Relaxed structures: WMoSe2Te2

Biaxial strain was applied to WMoSe2Te2 in the (0001) plane. Positive strain is tensile. The atoms and the rest of the lattice relaxed, so that the only stress is the imposed one.

WMoSe2Te2 (P-6m2), -1.2% biaxial strain in the (0001) plane, relaxed in PBE+D3(BJ) (GPAW):
{"group": "P-6m2", "cell": {"a": 3.335, "c": 13.319}, "sites": [["Mo", "1a", 0, 0, 0], ["Se", "2g", 0, 0, 0.375], ["Te", "2h", "1/3", "2/3", 0.1408], ["W", "1d", "1/3", "2/3", 0.5]]}

WMoSe2Te2 (P-6m2), +1.2% biaxial strain in the (0001) plane, relaxed in PBE+D3(BJ) (GPAW):
{"group": "P-6m2", "cell": {"a": 3.416, "c": 13.187}, "sites": [["Mo", "1a", 0, 0, 0], ["Se", "2g", 0, 0, 0.3759], ["Te", "2h", "1/3", "2/3", 0.1397], ["W", "1d", "1/3", "2/3", 0.5]]}

WMoSe2Te2 (P-6m2), +2.4% biaxial strain in the (0001) plane, relaxed in PBE+D3(BJ) (GPAW):
{"group": "P-6m2", "cell": {"a": 3.456, "c": 13.123}, "sites": [["Mo", "1a", 0, 0, 0], ["Se", "2g", 0, 0, 0.3763], ["Te", "2h", "1/3", "2/3", 0.1391], ["W", "1d", "1/3", "2/3", 0.5]]}

WMoSe2Te2 (P-6m2), +2.4% biaxial strain in the (0001) plane, other dimensions held, relaxed in PBE+D3(BJ) (GPAW):
{"group": "P-6m2", "cell": {"a": 3.456, "c": 13.252}, "sites": [["Mo", "1a", 0, 0, 0], ["Se", "2g", 0, 0, 0.3774], ["Te", "2h", "1/3", "2/3", 0.138], ["W", "1d", "1/3", "2/3", 0.5]]}
